Monoclinic HfZrTiTe6 from first principles

The starting structure is that of HfTe2 (P-3m1), with 1/3 of the Hf replaced by Zr and 1/3 of the Hf replaced by Ti in one ordered arrangement.

We optimised the atoms and lattice with plane-wave r2SCAN+D3(BJ) in VASP, keeping the symmetry. We then ran the hybrid HSE06+D3(BJ) (VASP) and TASK (VASP) on the result. For comparison we relaxed it with rev-vdW-DF2 (VASP).

Computing times, on virtual CPUs of a shared Intel Xeon server
Method | k-points | One run
r2SCAN+D3(BJ) (VASP) | 8×5×8 | not given
r2SCAN+D3(BJ) (GPAW) | 8×5×8 | 18 min on 8 CPUs
rev-vdW-DF2 (VASP) | 8×5×8 | not given
r2SCAN+rVV10 (VASP) | 8×5×8 | not given
TASK (VASP) | 8×5×8 | not given
HSE06+D3(BJ) (VASP) | 8×6×8 | not given
One run is the wall time to compute the 9-atom cell from scratch, at fixed geometry with those k-points, plus any analysis of its bands, orbitals and charges, which differs between methods. HSE06+D3(BJ) (VASP) takes its exact exchange from every second k-point along each axis.

HSE06+D3(BJ) tends to make a metal's bands too wide and its moments too large, so a GGA is often nearer to measurement. TASK is a meta-GGA for band gaps, whose exchange depends strongly on the kinetic energy density, with LDA correlation. The density of states is a broadened average over interpolated bands, and can be 20% or more from the value at the Fermi level itself.

{"space_group": "Cm (No. 8)", "abc_angstrom": [20.331, 3.908, 6.661], "angles": [90, 90.14, 90], "sites": [["Ti", "2a", 0.333, 0, 0.9998], ["Zr", "2a", 0.6682, 0, 0.999], ["Te", "2a", 0.1106, 0, 0.2668], ["Te", "2a", 0.5541, 0, 0.7351], ["Te", "2a", 0.7818, 0, 0.255], ["Te", "2a", 0.2264, 0, 0.735], ["Te", "2a", 0.4413, 0, 0.2606], ["Te", "2a", 0.8858, 0, 0.7475], ["Hf", "2a", 0.9989, 0, 0.0011]]}

Formation energy (eV/atom): r2SCAN+D3(BJ) gives −0.949, rev-vdW-DF2 gives −0.804
Volume per atom (Å³): r2SCAN+D3(BJ) gives 29.41, rev-vdW-DF2 gives 28.66
Density of states at E_F (states/eV per atom): r2SCAN+D3(BJ) gives 0.30, HSE06+D3(BJ) gives 0.19, rev-vdW-DF2 gives 0.37, TASK gives 0.22

It has no band gap in r2SCAN+D3(BJ), and the states at the Fermi level are mainly Ti d and Te p. It has none in HSE06+D3(BJ) either.